Relaxed structures: Ti3Te4

In Ti3Te4, every Ti atom was replaced by Ni or Rh. Each began in the structure of Ti3Te4, and the atoms and the lattice relaxed within its symmetry.

Ti3Te4 (C2/m), relaxed in PBEsol (GPAW) (doubtful: the result may have an error that comes from the set-up or the analysis):
{"group": "C2/m", "cell": {"a": 14.118, "b": 3.721, "c": 6.949, "beta": 118.85}, "sites": [["Te", "4i", 0.1044, 0, 0.4474], ["Te", "4i", 0.1352, 0.5, 0.9557], ["Ti", "2a", 0, 0, 0], ["Ti", "4i", 0.2478, 0, 0.2967]]}

Ti3Te4 (C2/m), relaxed in LDA (SIESTA):
{"group": "C2/m", "cell": {"a": 14.143, "b": 3.714, "c": 6.876, "beta": 118.66}, "sites": [["Te", "4i", 0.106, 0, 0.4497], ["Te", "4i", 0.1336, 0.5, 0.9546], ["Ti", "2a", 0, 0, 0], ["Ti", "4i", 0.2474, 0, 0.2943]]}

Ni3Te4 (C2/m), relaxed in PBEsol (GPAW):
{"group": "C2/m", "cell": {"a": 12.363, "b": 3.929, "c": 6.654, "beta": 122.49}, "sites": [["Ni", "2a", 0, 0, 0], ["Ni", "4i", 0.2474, 0.5, 0.7581], ["Te", "4i", 0.1226, 0, 0.78], ["Te", "4i", 0.1289, 0.5, 0.2947]]}

Ni3Te4 (C2/m), relaxed in LDA (SIESTA):
{"group": "C2/m", "cell": {"a": 12.329, "b": 3.902, "c": 6.622, "beta": 122.41}, "sites": [["Ni", "2a", 0, 0, 0], ["Ni", "4i", 0.2492, 0.5, 0.7582], ["Te", "4i", 0.1228, 0, 0.7795], ["Te", "4i", 0.1273, 0.5, 0.2954]]}

Rh3Te4 (C2/m), relaxed in r2SCAN (VASP):
{"group": "C2/m", "cell": {"a": 13.02, "b": 3.979, "c": 6.865, "beta": 119.11}, "sites": [["Rh", "2a", 0, 0, 0], ["Rh", "4i", 0.2351, 0.5, 0.7184], ["Te", "4i", 0.1215, 0, 0.4538], ["Te", "4i", 0.134, 0.5, 0.9793]]}

Rh3Te4 (C2/m), relaxed in LDA (SIESTA):
{"group": "C2/m", "cell": {"a": 12.77, "b": 3.97, "c": 6.77, "beta": 119.39}, "sites": [["Rh", "2a", 0, 0, 0], ["Rh", "4i", 0.2372, 0.5, 0.7201], ["Te", "4i", 0.1173, 0, 0.4557], ["Te", "4i", 0.1343, 0.5, 0.9788]]}

Rh3Te4 (C2/m), held on the lattice of Ti3Te4, relaxed in r2SCAN (VASP):
{"group": "C2/m", "cell": {"a": 14.371, "b": 3.845, "c": 7.086, "beta": 119.49}, "sites": [["Rh", "2a", 0, 0, 0], ["Rh", "4i", 0.2371, 0.5, 0.7555], ["Te", "4i", 0.1328, 0.5, 0.2915], ["Te", "4i", 0.1331, 0, 0.8221]]}

Rh3Te4 (C2/m), held on the lattice of Ti3Te4, relaxed in PBEsol (GPAW) (doubtful: the result may have an error that comes from the set-up or the analysis):
{"group": "C2/m", "cell": {"a": 14.118, "b": 3.72, "c": 6.95, "beta": 118.86}, "sites": [["Rh", "2a", 0, 0, 0], ["Rh", "4i", 0.2366, 0.5, 0.7205], ["Te", "4i", 0.1282, 0, 0.441], ["Te", "4i", 0.1349, 0.5, 0.9732]]}

Rh3Te4 (C2/m), held on the lattice of Ti3Te4, relaxed in LDA (SIESTA):
{"group": "C2/m", "cell": {"a": 14.144, "b": 3.714, "c": 6.874, "beta": 118.66}, "sites": [["Rh", "2a", 0, 0, 0], ["Rh", "4i", 0.2391, 0.5, 0.7215], ["Te", "4i", 0.1244, 0, 0.4434], ["Te", "4i", 0.1342, 0.5, 0.9709]]}
